Relaxed structures: GdN

The outermost plane of Gd on both faces of a (001) film of GdN was replaced by Ti, Y or La. The film has 8 atoms in its cell. They relaxed, at the in-plane lattice that an earlier step gave it.

A (001) film of GdN, about 10 Å thick, spin-polarized, relaxed in PBE (VASP):
8
Lattice="3.5249 0 0 0 3.5249 0 0 0 20.4775" pbc="T T F"
N 0 0 6.635
Gd 1.762 1.762 6.559
N 1.762 1.762 8.935
Gd 0 0 8.987
N 0 0 11.542
Gd 1.762 1.762 11.491
N 1.762 1.762 13.843
Gd 0 0 13.918

A (001) film of GdN, about 10 Å thick, with Ti for the outermost Gd, spin-polarized, relaxed in PBE (VASP):
8
Lattice="3.5249 0 0 0 3.5249 0 0 0 20.3586" pbc="T T F"
N 0 0 6.71
Ti 1.762 1.762 6.869
N 1.762 1.762 8.765
Gd 0 0 8.938
Gd 1.762 1.762 11.42
N 0 0 11.594
Ti 0 0 13.489
N 1.762 1.762 13.649

A (001) film of GdN, about 10 Å thick, with Y for the outermost Gd, spin-polarized, relaxed in PBE (VASP):
8
Lattice="3.5249 0 0 0 3.5249 0 0 0 20.3586" pbc="T T F"
Y 1.762 1.762 6.537
N 0 0 6.574
Gd 0 0 8.924
N 1.762 1.762 8.875
Gd 1.762 1.762 11.435
N 0 0 11.484
Y 0 0 13.822
N 1.762 1.762 13.784
